Computed properties of ZnAlInTiO6 (R3)

This crystal was derived from ZnIn2TiO6 (R3) by replacing 50% of the In by Al in an ordered pattern.

Method
Our DFT code relaxed the cell in r2SCAN, with our DFT code's soft PAW datasets, plane waves to 500 eV, Gaussian smearing of 0.02 eV. That geometry also served for G0W0@PBE (ABINIT). A copy was also relaxed with PBEsol (VASP).

Computing times, on virtual CPUs of a shared AMD EPYC server
Method | k-points | One run
r2SCAN (our DFT code) | 5×5×5 | 32 s on 1 CPU
PBEsol (VASP) | 5×5×5 | not given
r2SCAN+D3(BJ) (our DFT code) | 5×5×5 | 16 s on 1 CPU
mBEEF (VASP) | 5×5×5 | not given
HSE06 (our DFT code) | 3×3×3 | 37 s on 1 CPU
DSH (VASP) | 3×3×3 | not given
G0W0@PBE (ABINIT) | 3×3×3 | not given
evGW@r2SCAN (VASP) | 3×3×3 | not given
G0W0+BSE (VASP) | 7×7×7 | not given
One run is the wall time to compute the 10-atom cell from scratch, at fixed geometry with those k-points, plus any analysis of its bands, orbitals and charges, which differs between methods. One run of DSH (VASP) leaves out the run for its permittivity. The time of a method with +BSE in its name includes its semilocal bands and screening, but not the run whose gap it borrows.

The G0W0@PBE gap is rough, as its k-mesh is coarse.

Structure
The crystal is trigonal (R3). Its primitive cell in extended XYZ format, in Å:
10
Lattice="-4.5423 2.5787 1.4888 -4.5423 0 -2.9776 -4.5423 -2.5787 1.4888" pbc="T T T"
O -6.567 -1.721 -0.042
O -6.567 0.897 -1.469
O -6.567 0.824 1.511
O -8.875 -0.692 1.258
O -8.875 -0.743 -1.229
O -8.875 1.435 -0.029
Ti -7.333 0 0
Zn -0.378 0 0
Al -10.16 0 0
In -3.462 0 0

Properties
Property | r2SCAN | G0W0@PBE | PBEsol
Band gap (eV) | 3.34 | 4.70 | 2.81
Formation energy (eV/atom) | −2.550 | n/a | −2.388
Volume per atom (Å³) | 10.46 | n/a | 10.48
Mean static permittivity | 19.6 | n/a | 21.1
Bulk modulus (GPa) | n/a | n/a | 176
Harmonic-mean electron mass (m_e) | n/a | n/a | 0.661

In r2SCAN the valence edge is mainly O p. evGW@r2SCAN tends to overestimate gaps. The self-consistent evGW@r2SCAN in the program VASP gives a band gap of 5.97 eV. Excitons were added by the Bethe-Salpeter equation (G0W0+BSE, in VASP), on r2SCAN bands moved rigidly to the gap of G0W0@PBE. In tests, such excitons' binding energies lay 10 to 90% above those of published calculations. The ions are held still. In a polar crystal their screening weakens the real binding, at times severalfold if it is well under 1 eV. The equation's k-mesh and limited bands can put its refractive index 5% off, or 10% near the absorption edge. Too narrow a borrowed gap puts the excitons too low by as much, and an index too high. In G0W0+BSE, the lowest direct exciton's binding energy is 0.74 eV, the lowest bright exciton's energy is 4.05 eV and the mean refractive index at 589 nm is 2.12. The binding energy counts from the smallest direct gap, and that exciton is dark or weak.

Stability
At 0 K, r2SCAN finds no imaginary vibration at the zone centre. Its r2SCAN energy of mixing from ZnIn2TiO6 and ZnAl2TiO6 in the R3 structure is +29 meV/atom.